Relaxed structures: Pb

Superlattices of Pb and Sn were built with (001) interfaces. Each has n planes of Pb and then n of Sn, and n was varied. Each stands free: its atoms and lattice relaxed, so the two kinds of layer share one in-plane lattice. The two pure crystals are given unstrained, in the same structure.

Pb (Fm-3m), relaxed in LAK (VASP):
{"group": "Fm-3m", "cell": {"a": 5.196}, "sites": [["Pb", "4a", 0, 0, 0]]}

SnPb (P4/mmm), 1 + 1 superlattice, relaxed in PBE (VASP):
{"group": "P4/mmm", "cell": {"a": 3.48, "c": 4.963}, "sites": [["Pb", "1d", 0.5, 0.5, 0.5], ["Sn", "1a", 0, 0, 0]]}

SnPb (P4/mmm), 1 + 1 superlattice, relaxed in PBEsol (Quantum ESPRESSO):
{"group": "P4/mmm", "cell": {"a": 3.403, "c": 4.886}, "sites": [["Pb", "1d", 0.5, 0.5, 0.5], ["Sn", "1a", 0, 0, 0]]}

SnPb (P4/mmm), 1 + 1 superlattice, relaxed in LAK (VASP):
{"group": "P4/mmm", "cell": {"a": 3.563, "c": 5.1}, "sites": [["Pb", "1d", 0.5, 0.5, 0.5], ["Sn", "1a", 0, 0, 0]]}

SnPb (P4/nmm), 2 + 2 superlattice, relaxed in PBE (VASP):
{"group": "P4/nmm", "origin": 2, "cell": {"a": 3.496, "c": 9.819}, "sites": [["Pb", "2c", 0.25, 0.25, 0.6329], ["Sn", "2c", 0.25, 0.25, 0.1164]]}

SnPb (P4/mmm), 3 + 3 superlattice, relaxed in PBE (VASP):
{"group": "P4/mmm", "cell": {"a": 3.521, "c": 14.558}, "sites": [["Pb", "1b", 0, 0, 0.5], ["Pb", "2h", 0.5, 0.5, 0.3245], ["Sn", "1c", 0.5, 0.5, 0], ["Sn", "2g", 0, 0, 0.157]]}

Sn (Fm-3m), relaxed in LAK (VASP):
{"group": "Fm-3m", "cell": {"a": 4.92}, "sites": [["Sn", "4a", 0, 0, 0]]}
